AlIn2GaTe2Se2 (C2)

This crystal was derived from In3GaTe2Se2 (C2; itself made from InTe by substitution) by replacing 33.3% of the In by Al in an ordered pattern.

Structure relaxed by PBEsol in the program VASP. Relaxed separately: the machine-learned potential MACE-MPA-0.

Computing times, on virtual CPUs of a shared Intel Xeon server
Method | k-points | One run
PBEsol (VASP) | 6×6×7 | 4.8 min on 1 CPU
r2SCAN (VASP) | 6×6×7 | 7.4 min on 2 CPUs
HSEsol (VASP) | 4×4×4 | 7.2 min on 16 CPUs
MACE-MPA-0 | n/a | under 1 s on 1 CPU
One run is the wall time to compute the 8-atom cell from scratch, at fixed geometry with those k-points, plus any analysis of its bands, orbitals and charges, which differs between methods.

A machine-learned potential finds that this structure, once disturbed, distorts and gains at least 7 meV per atom.

Formation energy (eV/atom): PBEsol gives −0.241, MACE-MPA-0 gives −0.306
Volume per atom (Å³): PBEsol gives 26.90, MACE-MPA-0 gives 31.34

It has no band gap in PBEsol.

At 0 K, MACE-MPA-0 finds a vibration that is very soft or unstable.

The crystal is monoclinic (C2). Its primitive cell in POSCAR format:
AlIn2GaTe2Se2
1.0
-3.3268 -4.0232 -4.0686
-3.3268 4.0232 -4.0686
6.6093 0 0.0427
Ga Se Al In Te
1 2 1 2 2
Direct
0.504 0.496 0
0.8525 0.4804 0.9492
0.5196 0.1475 0.0508
0.9356 0.0644 0
0.0259 0.9741 0.5
0.5242 0.4758 0.5
0.505 0.867 0.4274
0.133 0.495 0.5726

Ga has 2 Se at 2.46 and 2 Te at 2.64 Å.